Relaxed structures: La4Y2O9

In La4Y2O9, every La atom was replaced by Sc, Ti or Lu. Each began in the structure of La4Y2O9, and the atoms and the lattice relaxed within its symmetry.

Sc4Y2O9 (R3), relaxed in PBEsol:
{"group": "R3", "cell": {"a": 5.96, "c": 17.153}, "sites": [["O", "3a", 0, 0, 0.1166], ["O", "3a", 0, 0, 0.4175], ["O", "3a", 0, 0, 0.7865], ["O", "9b", 0.0073, 0.6351, 0.3333], ["O", "9b", 0.0325, 0.355, 0.211], ["Sc", "3a", 0, 0, 0.5997], ["Sc", "9b", 0.0067, 0.3347, 0.7555], ["Y", "3a", 0, 0, 0.2604], ["Y", "3a", 0, 0, 0.9198]]}

Lu4Y2O9 (R3), held on the lattice of La4Y2O9, relaxed in PBEsol:
{"group": "R3", "cell": {"a": 6.62, "c": 17.877}, "sites": [["Lu", "3a", 0, 0, 0.5686], ["Lu", "9b", 0.0053, 0.3264, 0.0898], ["O", "3a", 0, 0, 0.1261], ["O", "3a", 0, 0, 0.4492], ["O", "3a", 0, 0, 0.7558], ["O", "9b", 0.0067, 0.5868, 0.6672], ["O", "9b", 0.0096, 0.323, 0.5472], ["Y", "3a", 0, 0, 0.2582], ["Y", "3a", 0, 0, 0.9298]]}
